Relaxed structures: Cu2Sn2Te3

Hydrostatic pressure was applied to Cu2Sn2Te3. The atoms and the lattice relaxed at each pressure.

Cu2Sn2Te3 (P21/c), relaxed in rev-vdW-DF2 (VASP):
{"group": "P2_1/c", "cell": {"a": 6.644, "b": 8.59, "c": 7.301, "beta": 121.06}, "sites": [["Cu", "4e", 0.4256, 0.1117, 0.0777], ["Sn", "4e", 0.2153, 0.6965, 0.9188], ["Te", "2a", 0, 0, 0], ["Te", "4e", 0.3074, 0.1149, 0.6646]]}

Cu2Sn2Te3 (P21/c), at 1 GPa, relaxed in PBEsol (GPAW):
{"group": "P2_1/c", "cell": {"a": 6.478, "b": 8.643, "c": 6.999, "beta": 122.27}, "sites": [["Cu", "4e", 0.4323, 0.1101, 0.3444], ["Sn", "4e", 0.2199, 0.7035, 0.2916], ["Te", "2a", 0, 0, 0], ["Te", "4e", 0.2976, 0.1191, 0.6439]]}

Cu2Sn2Te3 (P21/c), at 2 GPa, relaxed in PBEsol (GPAW):
{"group": "P2_1/c", "cell": {"a": 6.359, "b": 8.682, "c": 6.903, "beta": 121.67}, "sites": [["Cu", "4e", 0.4345, 0.1096, 0.344], ["Sn", "4e", 0.2199, 0.706, 0.2912], ["Te", "2a", 0, 0, 0], ["Te", "4e", 0.2942, 0.1197, 0.6461]]}

Cu2Sn2Te3 (P21/c), at 4 GPa, relaxed in PBEsol (GPAW):
{"group": "P2_1/c", "cell": {"a": 6.209, "b": 8.719, "c": 6.755, "beta": 120.99}, "sites": [["Cu", "4e", 0.4371, 0.1087, 0.3435], ["Sn", "4e", 0.22, 0.7087, 0.2909], ["Te", "2a", 0, 0, 0], ["Te", "4e", 0.2902, 0.1202, 0.6502]]}

Cu2Sn2Te3 (P21/c), at 4 GPa, relaxed in rev-vdW-DF2 (VASP):
{"group": "P2_1/c", "cell": {"a": 6.331, "b": 8.782, "c": 6.876, "beta": 121.38}, "sites": [["Cu", "4e", 0.4355, 0.1086, 0.3441], ["Sn", "4e", 0.2196, 0.7073, 0.2917], ["Te", "2a", 0, 0, 0], ["Te", "4e", 0.2923, 0.1196, 0.6505]]}

Cu2Sn2Te3 (P21/c), at 4 GPa, relaxed in r2SCAN (VASP):
{"group": "P2_1/c", "cell": {"a": 6.495, "b": 8.598, "c": 7.03, "beta": 122.25}, "sites": [["Cu", "4e", 0.4334, 0.1133, 0.0862], ["Sn", "4e", 0.209, 0.6989, 0.9236], ["Te", "2a", 0, 0, 0], ["Te", "4e", 0.3035, 0.1168, 0.6577]]}
